Trigonal Ir2TlSn2 from first principles

This crystal was derived from Ir2TlSi2 (P-3m1; itself made from Co2AlSi2 by substitution) by replacing Si by Sn.

How was it computed?
We optimised the atoms and lattice with plane-wave PBEsol in our DFT code, keeping the symmetry. For comparison we relaxed it with the machine-learned potential PET-OMat-S.

Computing times, on virtual CPUs of a shared Intel Xeon (Granite Rapids) server
Method | k-points | One run
PBEsol (our DFT code) | 10×10×8 | 66 s on 1 CPU
TPSS (VASP) | 10×10×8 | not given
PET-OMat-S | n/a | under 1 s on 1 CPU
One run is the wall time to compute the 5-atom cell from scratch, at fixed geometry with those k-points, plus any analysis of its bands, orbitals and charges, which differs between methods.

The density of states is a broadened average over interpolated bands, and can be 20% or more from the value at the Fermi level itself.

What does the calculation predict?
Formation energy (eV/atom): PBEsol gives 0.003, PET-OMat-S gives 0.036
Volume per atom (Å³): PBEsol gives 19.95, PET-OMat-S gives 20.92
Bulk modulus (GPa): PET-OMat-S gives 114
Density of states at E_F (states/eV per atom): PBEsol gives 0.38
Highest phonon at Γ (cm⁻¹): PBEsol gives 184, PET-OMat-S gives 161

It has no band gap in PBEsol.

What is known of its stability?
At 0 K, PBEsol finds no imaginary vibration at the zone centre.

Where are the atoms?
{"space_group": "P-3m1 (No. 164)", "abc_angstrom": [4.573, 4.573, 5.508], "angles": [90, 90, 120], "sites": [["Sn", "2d", 0.3333, 0.6667, 0.3398], ["Ir", "2d", 0.6667, 0.3333, 0.176], ["Tl", "1a", 0, 0, 0]]}